Relaxed structures from a DFT study of Cu on Sn's site in SnO (P4/nmm)

They can include metastable forms and reference structures, such as a clean host or a free molecule. Learned potentials proposed many of the starting structures, and made any amorphous part.

A periodic cell (CuO24Sn23, charge -3), relaxed in DD-RSH-CAM:
48
Lattice="7.5891 -3.7946 4.7668 3.7946 7.5891 -4.7668 -3.7946 7.5891 4.7668" pbc="T T T"
Sn 6.671 6.585 -1.155
Sn 2.773 10.44 -1.167
Sn 2.843 2.848 -1.135
Sn 2.897 6.659 -1.105
O 0.992 3.027 -0.171
O 6.646 4.711 0.018
O 0.868 6.603 -0.018
O 4.798 6.705 -0.013
O 2.8 8.524 0.02
O 2.846 12.269 -0.008
O 4.757 2.907 0.12
O 10.363 4.723 0.079
O 2.909 4.852 0.096
O 8.492 6.6 0.075
O 0.935 10.475 0.051
Sn 4.814 8.579 1.037
Sn 4.654 0.921 1.108
Sn 0.927 4.717 1.069
Sn 0.901 8.544 1.099
Sn 4.726 4.733 1.232
Sn 8.536 4.742 1.158
Sn 1.022 12.383 1.171
Cu 0.977 0.818 1.35
Sn 2.375 2.339 3.017
Sn 6.673 6.733 3.633
Sn 6.66 -1.028 3.711
Sn 6.571 2.846 3.667
Sn 2.834 6.624 3.705
Sn -0.978 6.663 3.655
Sn 2.799 10.427 3.708
Sn 6.763 10.512 3.744
O 2.906 0.965 4.631
O 0.936 2.821 4.596
O -0.765 8.571 4.554
O 6.674 4.84 4.667
O 4.81 6.771 4.704
O 6.552 0.872 4.756
O -2.764 6.611 4.817
O 0.869 6.559 4.796
O 2.743 8.486 4.826
O 6.692 8.617 4.849
O 4.692 10.369 4.767
O 4.971 2.914 4.982
O 2.918 4.972 4.952
Sn 1.007 4.676 5.84
Sn 4.713 1.009 5.872
Sn 4.769 4.769 5.893
Sn 4.769 8.559 5.904

A periodic cell (CuO24Sn23, charge -2, net moment 1 μB), relaxed in DD-RSH-CAM:
48
Lattice="7.5891 -3.7946 4.7668 3.7946 7.5891 -4.7668 -3.7946 7.5891 4.7668" pbc="T T T"
Sn 2.842 2.83 -1.128
Sn 6.648 6.643 -1.148
Sn 2.858 6.659 -1.109
Sn 2.8 10.435 -1.143
O 0.994 2.933 -0.086
O 8.486 2.809 0.048
O 10.328 4.748 0.014
O 2.9 4.796 0.023
O 6.646 4.757 -0.02
O 0.932 6.617 0.007
O 4.763 6.673 0.013
O 8.491 6.672 0.013
O 2.816 8.54 0.026
O 0.932 10.465 0.013
O 2.865 12.281 -0.004
O 0.988 14.175 0.012
O 4.771 2.889 0.054
Sn 4.694 0.935 1.115
Sn 0.952 4.696 1.084
Sn 4.761 4.753 1.146
Sn 8.55 4.768 1.131
Sn 0.906 8.548 1.118
Sn 4.747 8.55 1.121
Sn 0.985 12.386 1.143
Cu 1.165 1.067 1.195
Sn 2.537 2.525 3.305
Sn 6.609 2.826 3.649
Sn 6.684 -1.013 3.688
Sn 2.821 6.61 3.68
Sn -0.991 6.67 3.671
Sn 6.637 6.697 3.651
Sn 2.841 10.421 3.679
Sn 6.71 10.496 3.739
O 2.847 0.967 4.728
O 0.942 2.823 4.691
O 6.655 4.782 4.708
O 4.761 6.683 4.746
O -0.822 8.559 4.66
O 6.637 0.903 4.786
O 4.857 2.844 4.824
O 2.857 4.834 4.82
O 0.912 6.602 4.806
O 2.79 8.501 4.808
O 6.638 8.565 4.839
Sn 4.713 4.704 5.844
Sn 4.744 0.992 5.878
Sn 0.991 4.715 5.864
Sn 4.735 8.531 5.92
